Relaxed structures: AgCrS2

In AgCrS2, every Cr atom was replaced by Sc or Sb. Each began in the structure of AgCrS2, and the atoms and the lattice relaxed within its symmetry.

AgCrS2 (R3m), spin-polarized, relaxed in PBEsol:
{"group": "R3m", "cell": {"a": 3.476, "c": 19.996}, "sites": [["Ag", "3a", 0, 0, 0.1536], ["Cr", "3a", 0, 0, 0.001], ["S", "3a", 0, 0, 0.2728], ["S", "3a", 0, 0, 0.7341]]}

AgScS2 (R3m), relaxed in PBEsol:
{"group": "R3m", "cell": {"a": 3.701, "c": 20.269}, "sites": [["Ag", "3a", 0, 0, 0.8498], ["S", "3a", 0, 0, 0.2578], ["S", "3a", 0, 0, 0.732], ["Sc", "3a", 0, 0, 0.999]]}

AgSbS2 (R3m), unstable to distortion according to a learned potential, relaxed in PBEsol:
{"group": "R3m", "cell": {"a": 3.871, "c": 21.101}, "sites": [["Ag", "3a", 0, 0, 0.1487], ["S", "3a", 0, 0, 0.2625], ["S", "3a", 0, 0, 0.7502], ["Sb", "3a", 0, 0, 0.0001]]}
